Relaxed structures: MgCd2HgTe4

In MgCd2HgTe4, one Te atom in 16 was replaced by P, As or I. All runs used one cell of 32 atoms, in which the atoms and the lattice relaxed.

MgCd2HgTe4 (I-4), relaxed in r2SCAN:
{"group": "I-4", "cell": {"a": 6.569, "c": 12.969}, "sites": [["Cd", "2b", 0, 0, 0.5], ["Cd", "2d", 0, 0.5, 0.75], ["Hg", "2c", 0, 0.5, 0.25], ["Mg", "2a", 0, 0, 0], ["Te", "8g", 0.2466, 0.2479, 0.8768]]}

MgCd2HgTe4 (I-4), relaxed in r2SCAN+D3(BJ)-ATM:
{"group": "I-4", "cell": {"a": 6.539, "c": 12.898}, "sites": [["Cd", "2b", 0, 0, 0.5], ["Cd", "2d", 0, 0.5, 0.75], ["Hg", "2c", 0, 0.5, 0.25], ["Mg", "2a", 0, 0, 0], ["Te", "8g", 0.2465, 0.2478, 0.8769]]}

MgCd2HgTe4 (I-4), relaxed in LC-ωPBE:
{"group": "I-4", "cell": {"a": 6.428, "c": 12.885}, "sites": [["Cd", "2b", 0, 0, 0.5], ["Cd", "2d", 0, 0.5, 0.75], ["Hg", "2c", 0, 0.5, 0.25], ["Mg", "2a", 0, 0, 0], ["Te", "8g", 0.2482, 0.7513, 0.1244]]}

P substituting for Te in MgCd2HgTe4 (I-4), 1 in 16, relaxed in r2SCAN:
32
Lattice="6.5187 -6.5217 0.0049 -6.4993 -6.5023 0.0038 -0.0107 6.5206 -12.9248" pbc="T T T"
Mg -0.006 -6.481 -12.904
Cd -3.237 -3.216 -12.864
Cd 3.234 -3.235 -12.897
Mg -0.02 0.001 -12.875
Te -1.561 -4.843 -11.272
Te 1.561 -1.649 -11.273
Te -4.892 -1.544 -11.292
Te -1.675 1.604 -11.296
Cd 3.259 -0.005 -9.716
Hg -0.046 3.29 -9.696
Cd -3.407 0.155 -9.506
Hg 0.292 -3.536 -9.416
Te -1.63 -1.669 -8.161
Te 1.63 1.648 -8.065
P 1.732 -4.9 -7.976
Te 4.863 -1.613 -8.02
Cd 0.166 -6.348 -6.628
Mg 3.151 -3.355 -6.586
Mg -3.227 -3.216 -6.49
Cd -0.052 -0.034 -6.508
Te 1.626 -8.133 -4.911
Te -1.602 -4.868 -4.918
Te 4.844 -4.861 -4.907
Te 1.63 -1.674 -4.91
Cd 0 -9.759 -3.26
Hg -3.242 -6.509 -3.295
Hg 3.245 -6.516 -3.248
Cd 0.003 -3.266 -3.225
Te -1.604 -8.113 -1.605
Te -4.895 -4.887 -1.629
Te 1.618 -4.896 -1.553
Te -1.616 -1.606 -1.596

P substituting for Te in MgCd2HgTe4 (I-4), 1 in 16, relaxed in PBEsol:
32
Lattice="6.4679 -6.4716 0.0034 -6.4498 -6.4536 0.0031 -0.0093 6.469 -12.7793" pbc="T T T"
Mg -0.008 -6.436 -12.758
Cd 3.211 -3.213 -12.754
Cd -3.211 -3.196 -12.723
Mg -0.016 0.002 -12.73
Te -4.844 -1.547 -11.158
Te -1.669 1.596 -11.159
Te -1.558 -4.8 -11.135
Te 1.559 -1.648 -11.137
Cd 3.237 -0.008 -9.601
Hg -0.043 3.261 -9.583
Cd -3.381 0.147 -9.405
Hg 0.272 -3.492 -9.323
Te -1.604 -1.648 -8.083
Te 1.612 1.626 -7.978
P 1.701 -4.875 -7.904
Te 4.836 -1.595 -7.929
Cd 0.162 -6.303 -6.549
Mg 3.116 -3.335 -6.523
Mg -3.197 -3.188 -6.418
Cd -0.05 -0.034 -6.43
Te 1.604 -8.063 -4.852
Te -1.582 -4.842 -4.856
Te 4.812 -4.828 -4.85
Te 1.614 -1.652 -4.85
Hg -3.217 -6.46 -3.252
Cd 0 -9.687 -3.227
Hg 3.223 -6.466 -3.214
Cd 0.004 -3.241 -3.193
Te -1.597 -8.06 -1.593
Te -4.851 -4.843 -1.615
Te -1.611 -1.604 -1.586
Te 1.616 -4.851 -1.547

P substituting for Te in MgCd2HgTe4 (I-4), 1 in 16, relaxed in r2SCAN+D3(BJ)-ATM:
32
Lattice="6.4885 -6.4912 0.0053 -6.4679 -6.4706 0.004 -0.0115 6.4901 -12.8548" pbc="T T T"
Mg -0.008 -6.448 -12.834
Cd -3.221 -3.197 -12.793
Cd 3.218 -3.218 -12.827
Mg -0.022 0.001 -12.803
Te -1.552 -4.816 -11.209
Te 1.55 -1.641 -11.211
Te -4.871 -1.533 -11.231
Te -1.668 1.596 -11.235
Cd 3.244 -0.004 -9.664
Hg -0.047 3.274 -9.642
Cd -3.39 0.153 -9.455
Hg 0.294 -3.517 -9.365
Te -1.621 -1.665 -8.124
Te 4.839 -1.604 -7.973
Te 1.622 1.64 -8.02
P 1.728 -4.878 -7.929
Cd 0.166 -6.319 -6.591
Mg 3.138 -3.336 -6.549
Mg -3.209 -3.198 -6.456
Cd -0.055 -0.036 -6.474
Te 1.619 -8.096 -4.886
Te -1.594 -4.843 -4.892
Te 4.82 -4.838 -4.882
Te 1.621 -1.668 -4.885
Hg -3.227 -6.478 -3.279
Cd 0.001 -9.714 -3.242
Hg 3.229 -6.485 -3.231
Cd 0.003 -3.252 -3.205
Te -1.595 -8.072 -1.597
Te -4.872 -4.865 -1.62
Te -1.608 -1.597 -1.587
Te 1.611 -4.874 -1.541

P substituting for Te in MgCd2HgTe4 (I-4), 1 in 16, relaxed in HSE06:
32
Lattice="6.4931 -6.4954 0.0204 -6.4713 -6.4737 0.0026 -0.0284 6.5073 -13.0292" pbc="T T T"
Mg -0.016 -6.443 -12.991
Cd -3.232 -3.196 -12.962
Cd 3.207 -3.214 -12.986
Mg -0.032 0.012 -12.973
Te 1.534 -1.633 -11.352
Te -4.887 -1.528 -11.381
Te -1.678 1.614 -11.382
Te -1.563 -4.807 -11.348
Cd 3.235 0 -9.787
Hg -0.052 3.284 -9.773
Cd -3.405 0.165 -9.589
Hg 0.252 -3.481 -9.473
Te -1.64 -1.641 -8.21
Te 4.829 -1.606 -8.082
Te 1.613 1.656 -8.132
P 1.696 -4.864 -8.049
Cd 0.157 -6.324 -6.672
Mg 3.126 -3.351 -6.636
Mg -3.218 -3.201 -6.534
Cd -0.047 -0.023 -6.548
Te 1.619 -8.088 -4.933
Te -1.603 -4.845 -4.944
Te 4.814 -4.836 -4.927
Te 1.626 -1.661 -4.941
Cd 0.001 -9.715 -3.277
Hg -3.228 -6.482 -3.31
Hg 3.233 -6.486 -3.259
Cd 0.001 -3.247 -3.247
Te -1.6 -8.072 -1.613
Te -4.877 -4.866 -1.647
Te 1.61 -4.874 -1.565
Te -1.616 -1.59 -1.611

As substituting for Te in MgCd2HgTe4 (I-4), 1 in 16, spin-polarized, relaxed in r2SCAN:
32
Lattice="6.5079 -6.5122 0.0074 -6.5354 -6.5397 0.0032 0.0097 6.5366 -12.9588" pbc="T T T"
Cd -3.264 -3.234 -12.924
Cd 3.233 -3.216 -12.933
Mg -0.02 0.007 -12.931
Mg 6.494 0.039 -12.948
Te -1.605 -4.865 -11.315
Te -4.921 -1.58 -11.332
Te 1.556 -1.631 -11.312
Te -1.66 1.611 -11.336
Cd 3.252 0.012 -9.754
Hg -0.029 3.284 -9.72
Cd -3.389 0.112 -9.605
Hg 0.241 -3.526 -9.51
Te -1.643 -1.669 -8.159
Te 4.863 -1.594 -8.058
Te 1.64 1.656 -8.079
As 1.73 -4.899 -7.955
Cd 0.099 -6.412 -6.611
Mg 3.206 -3.294 -6.555
Mg -3.251 -3.241 -6.505
Cd -0.044 -0.026 -6.519
Te 1.601 -8.162 -4.9
Te -1.636 -4.885 -4.912
Te 4.851 -4.858 -4.891
Te 1.628 -1.657 -4.9
Hg -3.284 -6.519 -3.285
Hg 3.222 -6.519 -3.262
Cd -0.027 -9.787 -3.25
Cd -0.014 -3.271 -3.245
Te -1.639 -8.134 -1.604
Te -4.923 -4.912 -1.601
Te 1.6 -4.898 -1.567
Te -1.626 -1.615 -1.605

As substituting for Te in MgCd2HgTe4 (I-4), 1 in 16, spin-polarized, relaxed in PBEsol:
32
Lattice="6.4636 -6.4685 0.0044 -6.4824 -6.4873 0.0028 0.0079 6.4851 -12.81" pbc="T T T"
Cd -3.234 -3.217 -12.78
Cd 3.217 -3.2 -12.786
Mg -0.013 0.005 -12.785
Mg 6.446 0.028 -12.796
Te -1.594 -4.821 -11.176
Te -4.869 -1.582 -11.198
Te 1.559 -1.631 -11.175
Te -1.653 1.601 -11.199
Cd 3.231 0.009 -9.637
Hg -0.026 3.256 -9.61
Cd -3.359 0.104 -9.495
Hg 0.227 -3.478 -9.407
Te -1.614 -1.651 -8.082
Te 4.841 -1.581 -7.972
Te 1.621 1.633 -7.991
As 1.71 -4.876 -7.884
Cd 0.098 -6.365 -6.529
Mg 3.175 -3.274 -6.486
Mg -3.22 -3.21 -6.433
Cd -0.045 -0.027 -6.444
Te -1.615 -4.858 -4.851
Te 1.584 -8.095 -4.842
Te 4.825 -4.832 -4.836
Te 1.61 -1.635 -4.839
Cd -0.02 -9.719 -3.214
Hg -3.255 -6.471 -3.24
Hg 3.207 -6.476 -3.227
Cd -0.011 -3.248 -3.212
Te -1.627 -8.083 -1.594
Te -4.875 -4.866 -1.585
Te 1.602 -4.856 -1.564
Te -1.619 -1.613 -1.595

As substituting for Te in MgCd2HgTe4 (I-4), 1 in 16, spin-polarized, relaxed in r2SCAN+D3(BJ)-ATM:
32
Lattice="6.4764 -6.4805 0.0082 -6.5054 -6.5095 0.0036 0.01 6.5068 -12.8876" pbc="T T T"
Cd -3.248 -3.214 -12.852
Cd 3.217 -3.196 -12.86
Mg -0.021 0.008 -12.859
Mg 6.461 0.042 -12.876
Te -1.597 -4.838 -11.251
Te -4.901 -1.571 -11.269
Te -1.654 1.603 -11.273
Te 1.543 -1.622 -11.247
Cd 3.235 0.015 -9.701
Hg -0.029 3.268 -9.666
Cd -3.374 0.111 -9.552
Hg 0.244 -3.511 -9.457
Te -1.634 -1.665 -8.122
Te 4.839 -1.583 -8.011
Te 1.632 1.649 -8.031
As 1.727 -4.875 -7.903
Cd 0.097 -6.382 -6.573
Mg 3.194 -3.274 -6.517
Mg -3.233 -3.224 -6.471
Cd -0.046 -0.028 -6.485
Te 1.592 -8.125 -4.874
Te -1.63 -4.861 -4.886
Te 4.827 -4.834 -4.864
Te 1.618 -1.651 -4.874
Hg -3.272 -6.488 -3.269
Cd -0.027 -9.743 -3.23
Hg 3.203 -6.487 -3.244
Cd -0.014 -3.258 -3.225
Te -1.631 -8.093 -1.596
Te -4.9 -4.891 -1.589
Te 1.592 -4.875 -1.554
Te -1.618 -1.606 -1.596

As substituting for Te in MgCd2HgTe4 (I-4), 1 in 16, spin-polarized, relaxed in HSE06:
32
Lattice="6.4723 -6.4728 0.0177 -6.4898 -6.4903 0.0006 -0.0081 6.4996 -13.1275" pbc="T T T"
Cd -3.251 -3.21 -13.096
Cd 3.208 -3.199 -13.099
Mg -0.03 0.01 -13.098
Mg 6.447 0.037 -13.106
Te -1.602 -4.828 -11.459
Te -4.902 -1.564 -11.481
Te 1.541 -1.612 -11.457
Te -1.654 1.612 -11.481
Cd 3.227 0.011 -9.861
Hg -0.032 3.265 -9.844
Hg 0.216 -3.47 -9.663
Cd -3.378 0.122 -9.748
Te -1.642 -1.638 -8.253
Te 4.823 -1.597 -8.16
Te 1.623 1.656 -8.186
As 1.68 -4.853 -8.074
Cd 0.083 -6.378 -6.664
Mg 3.174 -3.285 -6.621
Mg -3.234 -3.216 -6.584
Cd -0.036 -0.013 -6.591
Te 1.601 -8.099 -4.951
Te -1.635 -4.844 -4.964
Te 1.619 -1.641 -4.956
Te 4.817 -4.824 -4.941
Cd -0.019 -9.719 -3.284
Hg -3.257 -6.478 -3.315
Hg 3.211 -6.474 -3.288
Cd -0.012 -3.245 -3.281
Te -1.624 -8.074 -1.625
Te -4.89 -4.878 -1.63
Te 1.589 -4.867 -1.592
Te -1.618 -1.596 -1.629

I substituting for Te in MgCd2HgTe4 (I-4), 1 in 16, relaxed in r2SCAN:
32
Lattice="6.6025 -6.6001 -0.0012 -6.6273 -6.6248 0.001 0.0142 6.6124 -13.0299" pbc="T T T"
Te -1.734 -5.083 -11.478
Te 1.751 -1.547 -11.484
Te -4.97 -1.633 -11.419
Te -1.632 1.634 -11.429
Hg -0.311 -2.997 -10.197
Cd -3.176 -0.12 -9.846
Hg 0.046 3.278 -9.788
Cd 3.303 0.015 -9.705
I 1.673 -4.979 -8.067
Te 4.938 -1.697 -8.128
Te 1.679 1.67 -8.092
Te -1.678 -1.649 -8.03
Mg -3.336 -3.316 -6.505
Mg 3.349 -3.298 -6.466
Cd 0.019 0.03 -6.474
Cd -0.156 -6.797 -6.322
Te -1.684 -4.927 -4.905
Te 4.962 -4.916 -4.875
Te 1.69 -1.669 -4.929
Te 1.686 -8.299 -4.849
Cd 0.015 -3.289 -3.31
Cd -0.015 -9.908 -3.22
Hg -3.303 -6.635 -3.216
Hg 3.329 -6.578 -3.19
Te -1.63 -8.263 -1.554
Te -4.995 -4.984 -1.59
Te 1.598 -4.935 -1.629
Te -1.593 -1.675 -1.62
Mg 0.017 -6.583 -0.015
Cd -3.294 -3.321 -0.045
Cd 3.275 -3.314 -0.021
Mg 0.005 -0.016 -0.023

I substituting for Te in MgCd2HgTe4 (I-4), 1 in 16, relaxed in PBEsol:
32
Lattice="6.5565 -6.5533 -0.0027 -6.5805 -6.5774 -0.0007 0.0138 6.5621 -12.8612" pbc="T T T"
Te -1.707 -5.02 -11.316
Te -4.932 -1.632 -11.27
Te 1.733 -1.571 -11.32
Te -1.631 1.631 -11.277
Hg -0.263 -3.017 -9.985
Cd -3.163 -0.116 -9.722
Hg 0.035 3.26 -9.659
Cd 3.279 0.017 -9.603
I 1.638 -4.949 -7.986
Te 4.908 -1.668 -8.037
Te 1.656 1.645 -8.004
Te -1.661 -1.632 -7.929
Mg -3.316 -3.305 -6.423
Mg 3.326 -3.271 -6.387
Cd 0.024 0.027 -6.393
Cd -0.138 -6.732 -6.265
Te 1.668 -1.654 -4.854
Te 1.669 -8.23 -4.788
Te -1.657 -4.9 -4.834
Te 4.932 -4.897 -4.811
Cd 0.015 -3.27 -3.25
Cd -0.022 -9.833 -3.191
Hg -3.278 -6.586 -3.193
Hg 3.297 -6.534 -3.159
Te -1.633 -8.208 -1.552
Te -4.95 -4.94 -1.596
Te 1.602 -4.898 -1.6
Te -1.6 -1.665 -1.601
Mg 0.011 -6.546 -0.008
Cd -3.278 -3.303 -0.048
Cd 3.26 -3.284 -0.014
Mg 0.008 -0.008 -0.03

I substituting for Te in MgCd2HgTe4 (I-4), 1 in 16, relaxed in r2SCAN+D3(BJ)-ATM:
32
Lattice="6.5702 -6.5687 -0.0036 -6.5973 -6.5957 0.0006 0.0174 6.5794 -12.949" pbc="T T T"
Te -1.722 -5.067 -11.405
Te -4.944 -1.626 -11.35
Te 1.749 -1.543 -11.412
Te -1.624 1.621 -11.359
Hg -0.301 -2.99 -10.127
Cd -3.164 -0.119 -9.776
Hg 0.049 3.26 -9.736
Cd 3.29 0.014 -9.64
Te 4.917 -1.696 -8.081
I 1.645 -4.948 -8.034
Te -1.667 -1.646 -7.975
Te 1.672 1.664 -8.041
Mg -3.322 -3.303 -6.464
Mg 3.326 -3.288 -6.437
Cd 0.02 0.031 -6.43
Cd -0.151 -6.764 -6.293
Te -1.677 -4.906 -4.878
Te 1.689 -1.661 -4.901
Te 1.682 -8.256 -4.821
Te 4.932 -4.892 -4.849
Cd 0.017 -3.275 -3.297
Cd -0.018 -9.859 -3.209
Hg -3.283 -6.606 -3.195
Hg 3.313 -6.546 -3.164
Te -4.976 -4.963 -1.585
Te 1.586 -4.912 -1.616
Te -1.582 -1.67 -1.61
Te -1.621 -8.227 -1.542
Mg 0.017 -6.556 -0.011
Cd -3.281 -3.308 -0.048
Cd 3.261 -3.301 -0.018
Mg 0.005 -0.016 -0.025

I substituting for Te in MgCd2HgTe4 (I-4), 1 in 16, relaxed in HSE06:
32
Lattice="6.5765 -6.5719 0.0008 -6.6077 -6.603 0.0006 0.0151 6.589 -13.1443" pbc="T T T"
Te -1.735 -5.057 -11.57
Te 1.736 -1.537 -11.576
Te -4.963 -1.631 -11.516
Te -1.623 1.634 -11.525
Hg -0.303 -2.994 -10.28
Cd -3.162 -0.126 -9.947
Hg 0.041 3.271 -9.877
Cd 3.287 0.02 -9.785
Te 4.923 -1.683 -8.195
Te 1.667 1.673 -8.166
I 1.688 -4.96 -8.119
Te -1.667 -1.654 -8.12
Mg -3.324 -3.306 -6.565
Mg 3.347 -3.27 -6.508
Cd 0.016 0.026 -6.539
Cd -0.158 -6.763 -6.377
Te 1.682 -1.658 -4.958
Te 1.675 -8.269 -4.888
Te -1.691 -4.911 -4.934
Te 4.939 -4.902 -4.91
Cd 0.009 -3.277 -3.331
Cd -0.02 -9.877 -3.246
Hg -3.303 -6.61 -3.247
Hg 3.307 -6.559 -3.232
Te 1.595 -4.924 -1.65
Te -1.635 -8.227 -1.581
Te -4.977 -4.971 -1.605
Te -1.597 -1.659 -1.639
Mg 0.011 -6.557 -0.02
Cd -3.283 -3.306 -0.044
Cd 3.258 -3.298 -0.027
Mg 0.001 -0.015 -0.022
